Relaxed structures: Ba2ThCu2S5

Films of Ba2ThCu2S5 with (010) faces were cut to different thicknesses. Each has the bulk's composition, and bare surfaces. The in-plane lattice was held at the bulk's, and all atoms relaxed.

Ba2ThCu2S5 (C2/m), relaxed in HSE06:
{"group": "C2/m", "cell": {"a": 13.679, "b": 4.141, "c": 9.456, "beta": 115.64}, "sites": [["Ba", "4i", 0.1747, 0, 0.689], ["Cu", "4i", 0.0544, 0.5, 0.2993], ["S", "2d", 0, 0.5, 0.5], ["S", "4i", 0.1127, 0.5, 0.9334], ["S", "4i", 0.1475, 0, 0.3106], ["Th", "2a", 0, 0, 0]]}

The (010) surface of Ba2ThCu2S5 (C2/m), 4.1 Å film, relaxed in HSE06:
20
Lattice="12.8297 -0.0006 0 -2.6123 9.0899 0 0 0 15.0325" pbc="T T F"
S 7.339 2.961 5.757
S 2.879 6.128 5.757
Th 5.109 4.545 6.043
S -1.306 4.545 6.636
Ba 9.104 0.135 7.046
Ba 1.113 8.954 7.046
S 1 1.628 7.276
Cu 6.15 1.928 7.331
Cu 4.068 7.161 7.331
S 9.218 7.461 7.276
Cu 11.789 2.616 7.702
Cu -1.571 6.474 7.702
S 4.109 2.917 7.756
S 6.108 6.173 7.756
Ba 8.835 4.409 7.986
Ba 1.383 4.68 7.986
S 6.415 0 8.396
Th 0 0 8.99
S 10.6 1.583 9.275
S -0.382 7.507 9.275

The (010) surface of Ba2ThCu2S5 (C2/m), 4.1 Å film, relaxed in PBEsol:
20
Lattice="12.6271 0.0001 0 -2.5706 8.9213 0 0 0 15.0325" pbc="T T F"
S 7.262 2.874 5.766
S 2.795 6.048 5.766
Th 5.028 4.461 5.989
S -1.285 4.461 6.663
Ba 8.975 0.177 6.989
Ba 1.081 8.745 6.989
S 0.987 1.618 7.315
Cu 6.033 1.887 7.287
Cu 4.023 7.035 7.287
S 9.07 7.304 7.315
Cu 11.622 2.574 7.745
S 4.041 2.843 7.718
S 6.015 6.078 7.718
Cu -1.566 6.347 7.745
Ba 8.68 4.284 8.043
Ba 1.377 4.637 8.043
S 6.314 0 8.369
Th 0 0 9.044
S 10.394 1.587 9.267
S -0.337 7.334 9.267

The (010) surface of Ba2ThCu2S5 (C2/m), 4.1 Å film, relaxed in r2SCAN:
20
Lattice="12.8362 -0.0071 0 -2.6182 9.0683 0 0 0 15.0325" pbc="T T F"
S 7.347 2.923 5.785
S 2.871 6.138 5.785
Th 5.109 4.531 6.048
S -1.309 4.534 6.651
Ba 9.111 0.158 6.984
Ba 1.107 8.903 6.984
S 0.982 1.643 7.258
Cu 6.137 1.913 7.328
Cu 4.081 7.148 7.328
S 9.236 7.418 7.258
Cu 11.809 2.61 7.704
Cu -1.591 6.451 7.704
S 4.127 2.888 7.775
S 6.091 6.174 7.775
Ba 8.835 4.365 8.049
Ba 1.383 4.696 8.049
S 6.418 -0.004 8.381
Th 0 0 8.985
S 10.598 1.601 9.247
S -0.38 7.46 9.247

The (010) surface of Ba2ThCu2S5 (C2/m), 6.1 Å film, relaxed in HSE06:
30
Lattice="12.8297 -0.0006 0 -2.6123 9.0899 0 0 0 17.065" pbc="T T F"
S 6.985 2.734 6.276
S -1.306 4.545 6.326
S 3.233 6.356 6.276
Ba 8.935 0.035 6.521
Ba 1.282 9.054 6.521
S 1.281 1.555 6.599
Th 5.109 4.545 6.601
S 8.936 7.534 6.599
Cu 12.082 2.484 6.85
Cu -1.865 6.605 6.85
Th 0 0 8.532
S 6.415 0 8.532
S 10.524 1.607 8.532
Cu 6.323 2.278 8.532
S 3.999 3.073 8.532
Ba 9.27 4.501 8.532
Ba 0.947 4.588 8.532
S 6.218 6.017 8.532
Cu 3.894 6.811 8.532
S -0.307 7.482 8.532
Cu 12.082 2.484 10.215
Cu -1.865 6.605 10.215
Ba 8.935 0.035 10.544
S 1.281 1.555 10.466
Th 5.109 4.545 10.464
S 8.936 7.534 10.466
Ba 1.282 9.054 10.544
S -1.306 4.545 10.739
S 6.985 2.734 10.789
S 3.233 6.356 10.789

The (010) surface of Ba2ThCu2S5 (C2/m), 6.1 Å film, relaxed in PBEsol:
30
Lattice="12.6271 0.0001 0 -2.5706 8.9213 0 0 0 17.065" pbc="T T F"
S -1.285 4.461 6.314
S 6.929 2.662 6.356
S 3.128 6.259 6.356
Ba 3.841 0.043 6.558
S 1.228 1.621 6.635
Th 5.028 4.461 6.615
S 8.828 7.301 6.635
Ba 6.216 8.879 6.558
Cu 11.825 2.47 7.024
Cu -1.768 6.452 7.024
Th 0 0 8.532
S 6.314 0 8.532
S 10.322 1.574 8.532
Cu 6.209 2.257 8.532
S 3.935 2.954 8.532
Ba 9.053 4.405 8.532
Ba 1.004 4.516 8.532
S 6.121 5.968 8.532
Cu 3.847 6.665 8.532
S -0.265 7.347 8.532
Cu 11.825 2.47 10.041
Cu -1.768 6.452 10.041
S 1.228 1.621 10.43
Th 5.028 4.461 10.45
S 8.828 7.301 10.43
Ba 3.841 0.043 10.507
Ba 6.216 8.879 10.507
S 6.929 2.662 10.709
S 3.128 6.259 10.709
S -1.285 4.461 10.751

The (010) surface of Ba2ThCu2S5 (C2/m), 6.1 Å film, relaxed in r2SCAN:
30
Lattice="12.8362 -0.0071 0 -2.6182 9.0683 0 0 0 17.065" pbc="T T F"
S 7.028 2.734 6.326
S -1.309 4.534 6.312
S 3.19 6.327 6.326
Ba 8.959 0.001 6.523
Ba 1.259 9.06 6.523
S 1.235 1.617 6.602
Th 5.109 4.531 6.597
S 8.983 7.444 6.602
Cu 12.045 2.502 6.958
Cu -1.827 6.56 6.958
Th 0 0 8.532
S 6.418 -0.004 8.532
S 10.528 1.609 8.532
Cu 6.324 2.27 8.532
S 4.026 3.012 8.532
Ba 9.214 4.487 8.532
Ba 1.004 4.574 8.532
S 6.192 6.049 8.532
Cu 3.894 6.791 8.532
S -0.31 7.452 8.532
Cu 12.045 2.502 10.107
Cu -1.827 6.56 10.107
Ba 8.959 0.001 10.542
S 1.235 1.617 10.463
Th 5.109 4.531 10.468
S 8.983 7.444 10.463
Ba 1.259 9.06 10.542
S 7.028 2.734 10.739
S 3.19 6.327 10.739
S -1.309 4.534 10.753

The (010) surface of Ba2ThCu2S5 (C2/m), 8.1 Å film, relaxed in HSE06:
40
Lattice="12.8297 -0.0006 0 -2.6123 9.0899 0 0 0 19.0975" pbc="T T F"
S -1.306 4.545 6.029
S 6.947 2.632 6.287
S 3.27 6.457 6.287
S 1.181 1.713 6.643
S 9.036 7.376 6.643
Th 5.109 4.545 6.698
Ba 4.136 0.231 6.819
Ba 6.081 8.858 6.819
Cu 11.865 2.516 6.879
Cu -1.647 6.573 6.879
Ba 9.183 4.404 7.99
Ba 1.034 4.686 7.99
Th 0 0 8.307
S 10.51 1.514 8.503
S 4.036 3.008 8.51
S 6.181 6.082 8.51
S -0.293 7.575 8.503
Cu 6.362 2.27 8.575
Cu 3.856 6.819 8.575
S 6.415 0 8.895
S -1.306 4.545 10.203
Cu 11.577 2.274 10.523
Cu -1.359 6.816 10.523
S 1.073 1.537 10.587
S 7.428 3.03 10.594
S 2.789 6.06 10.594
S 9.145 7.552 10.587
Th 5.109 4.545 10.79
Ba 8.755 0.14 11.108
Ba 1.462 8.949 11.108
Cu 6.074 2.027 12.219
Cu 4.144 7.062 12.219
Ba 0.973 4.314 12.279
Ba 9.245 4.776 12.279
Th 0 0 12.399
S 3.927 2.831 12.455
S 6.29 6.258 12.455
S 10.991 1.912 12.81
S -0.774 7.177 12.81
S 6.415 0 13.068

The (010) surface of Ba2ThCu2S5 (C2/m), 8.1 Å film, relaxed in PBEsol:
40
Lattice="12.6271 0.0001 0 -2.5706 8.9213 0 0 0 19.0975" pbc="T T F"
S -1.285 4.461 6.093
S 6.871 2.553 6.361
S 3.185 6.368 6.361
S 1.156 1.714 6.667
Th 5.028 4.461 6.718
S 8.901 7.208 6.667
Ba 4.059 0.21 6.829
Ba 5.998 8.712 6.829
Cu 11.672 2.484 6.986
Cu -1.616 6.438 6.986
Ba 9.006 4.34 8.065
Ba 1.05 4.581 8.065
Th 0 0 8.352
S 10.332 1.516 8.548
S 3.968 2.904 8.528
S 6.089 6.018 8.528
S -0.276 7.405 8.548
Cu 6.239 2.242 8.585
Cu 3.817 6.679 8.585
S 6.314 0 8.902
S -1.285 4.461 10.195
Cu 11.416 2.219 10.513
S 7.323 2.945 10.549
S 2.733 5.977 10.549
Cu -1.36 6.703 10.513
S 1.06 1.557 10.569
S 8.996 7.364 10.569
Th 5.028 4.461 10.745
Ba 8.649 0.121 11.032
Ba 1.408 8.801 11.032
Cu 5.983 1.977 12.111
Cu 4.074 6.944 12.111
Ba 0.969 4.251 12.268
Ba 9.087 4.67 12.268
Th 0 0 12.38
S 3.873 2.747 12.43
S 6.184 6.174 12.43
S 10.784 1.908 12.737
S -0.728 7.014 12.737
S 6.314 0 13.004

The (010) surface of Ba2ThCu2S5 (C2/m), 8.1 Å film, relaxed in r2SCAN:
40
Lattice="12.8362 -0.0071 0 -2.6182 9.0683 0 0 0 19.0975" pbc="T T F"
S -1.309 4.534 6.073
S 6.98 2.631 6.32
S 3.238 6.43 6.32
S 1.151 1.728 6.617
S 9.067 7.333 6.617
Th 5.109 4.531 6.704
Ba 4.114 0.194 6.782
Ba 6.104 8.868 6.782
Cu 11.867 2.52 6.935
Cu -1.649 6.541 6.935
Ba 9.165 4.416 8.053
Ba 1.053 4.645 8.053
Th 0 0 8.308
S 10.526 1.532 8.523
S 4.053 2.953 8.521
S 6.165 6.108 8.521
S -0.308 7.529 8.523
Cu 6.352 2.262 8.568
Cu 3.866 6.799 8.568
S 6.418 -0.004 8.847
S -1.309 4.534 10.25
Cu 11.594 2.262 10.529
Cu -1.376 6.8 10.529
S 1.056 1.577 10.577
S 7.419 2.991 10.574
S 2.799 6.07 10.574
S 9.162 7.484 10.577
Th 5.109 4.531 10.789
Ba 8.78 0.108 11.045
Ba 1.438 8.954 11.045
Cu 6.078 2.004 12.162
Cu 4.14 7.058 12.162
Ba 0.995 4.337 12.316
Ba 9.223 4.724 12.316
Th 0 0 12.393
S 3.958 2.803 12.481
S 6.26 6.258 12.481
S 10.965 1.893 12.777
S -0.747 7.169 12.777
S 6.418 -0.004 13.025
